Relaxed structures: CrBr2

Hydrostatic pressure was applied to CrBr2. The atoms and the lattice relaxed at each pressure.

CrBr2 (C2/m), spin-polarized, not the ground state, relaxed in rVV10:
{"group": "C2/m", "cell": {"a": 7.271, "b": 3.669, "c": 6.127, "beta": 95.27}, "sites": [["Br", "4i", 0.1475, 0.5, 0.2485], ["Cr", "2a", 0, 0, 0]]}

CrBr2 (C2/m), at 1.5 GPa, spin-polarized, not the ground state, relaxed in rVV10:
{"group": "C2/m", "cell": {"a": 7.069, "b": 3.646, "c": 5.952, "beta": 94.79}, "sites": [["Br", "4i", 0.15, 0.5, 0.2555], ["Cr", "2a", 0, 0, 0]]}

CrBr2 (C2/m), at 3 GPa, spin-polarized, not the ground state, relaxed in rVV10:
{"group": "C2/m", "cell": {"a": 6.926, "b": 3.624, "c": 5.848, "beta": 94.47}, "sites": [["Br", "4i", 0.1518, 0.5, 0.2598], ["Cr", "2a", 0, 0, 0]]}

CrBr2 (C2/m), at 6 GPa, spin-polarized, not the ground state, relaxed in rVV10:
{"group": "C2/m", "cell": {"a": 6.639, "b": 3.598, "c": 5.718, "beta": 93.39}, "sites": [["Br", "4i", 0.1555, 0.5, 0.2656], ["Cr", "2a", 0, 0, 0]]}
